Relaxed structures: HfCu2

In HfCu2, one Cu atom in 24 was replaced by Ag or Au. All runs used one cell of 36 atoms, in which the atoms and the lattice relaxed.

HfCu2 (P6/mmm), relaxed in r2SCAN:
{"group": "P6/mmm", "cell": {"a": 4.235, "c": 2.855}, "sites": [["Cu", "2d", "1/3", "2/3", 0.5], ["Hf", "1a", 0, 0, 0]]}

HfCu2 (P6/mmm), relaxed in PBEsol:
{"group": "P6/mmm", "cell": {"a": 4.223, "c": 2.817}, "sites": [["Cu", "2d", "1/3", "2/3", 0.5], ["Hf", "1a", 0, 0, 0]]}

Ag substituting for Cu in HfCu2 (P6/mmm), 1 in 24, relaxed in r2SCAN:
{"group": "P-6m2", "cell": {"a": 8.509, "c": 8.575}, "sites": [["Ag", "1a", 0, 0, 0], ["Cu", "1e", "2/3", "1/3", 0], ["Cu", "2g", 0, 0, 0.3273], ["Cu", "2i", "2/3", "1/3", 0.3442], ["Cu", "3j", 0.1712, 0.3424, 0], ["Cu", "3j", 0.5003, 0.0006, 0], ["Cu", "6n", 0.0003, 0.5001, 0.3379], ["Cu", "6n", 0.1666, 0.3331, 0.3292], ["Hf", "1d", "1/3", "2/3", 0.5], ["Hf", "2h", "1/3", "2/3", 0.1677], ["Hf", "3k", 0.3258, 0.1629, 0.5], ["Hf", "6n", 0.3443, 0.1722, 0.1685]]}

Ag substituting for Cu in HfCu2 (P6/mmm), 1 in 24, relaxed in PBEsol:
{"group": "P-6m2", "cell": {"a": 8.482, "c": 8.461}, "sites": [["Ag", "1a", 0, 0, 0], ["Cu", "1e", "2/3", "1/3", 0], ["Cu", "2g", 0, 0, 0.329], ["Cu", "2i", "2/3", "1/3", 0.343], ["Cu", "3j", 0.1711, 0.3421, 0], ["Cu", "3j", 0.5003, 0.0007, 0], ["Cu", "6n", 0.0003, 0.5001, 0.3372], ["Cu", "6n", 0.1666, 0.3332, 0.3297], ["Hf", "1d", "1/3", "2/3", 0.5], ["Hf", "2h", "1/3", "2/3", 0.1676], ["Hf", "3k", 0.3268, 0.1634, 0.5], ["Hf", "6n", 0.3433, 0.1716, 0.1683]]}

Au substituting for Cu in HfCu2 (P6/mmm), 1 in 24, relaxed in r2SCAN:
{"group": "P-6m2", "cell": {"a": 8.509, "c": 8.581}, "sites": [["Au", "1a", 0, 0, 0], ["Cu", "1e", "2/3", "1/3", 0], ["Cu", "2g", 0, 0, 0.3331], ["Cu", "2i", "2/3", "1/3", 0.3403], ["Cu", "3j", 0.1723, 0.3446, 0], ["Cu", "3j", 0.5008, 0.0015, 0], ["Cu", "6n", 0.0001, 0.5, 0.3359], ["Cu", "6n", 0.1668, 0.3336, 0.3319], ["Hf", "1d", "1/3", "2/3", 0.5], ["Hf", "2h", "1/3", "2/3", 0.1676], ["Hf", "3k", 0.3293, 0.1647, 0.5], ["Hf", "6n", 0.3407, 0.1704, 0.1679]]}

Au substituting for Cu in HfCu2 (P6/mmm), 1 in 24, relaxed in PBEsol:
{"group": "P-6m2", "cell": {"a": 8.486, "c": 8.458}, "sites": [["Au", "1a", 0, 0, 0], ["Cu", "1e", "2/3", "1/3", 0], ["Cu", "2g", 0, 0, 0.3334], ["Cu", "2i", "2/3", "1/3", 0.3399], ["Cu", "3j", 0.1721, 0.3442, 0], ["Cu", "3j", 0.5007, 0.0014, 0], ["Cu", "6n", 0.0001, 0.5, 0.3356], ["Cu", "6n", 0.1668, 0.3336, 0.3319], ["Hf", "1d", "1/3", "2/3", 0.5], ["Hf", "2h", "1/3", "2/3", 0.1676], ["Hf", "3k", 0.3297, 0.1648, 0.5], ["Hf", "6n", 0.3403, 0.1701, 0.1679]]}
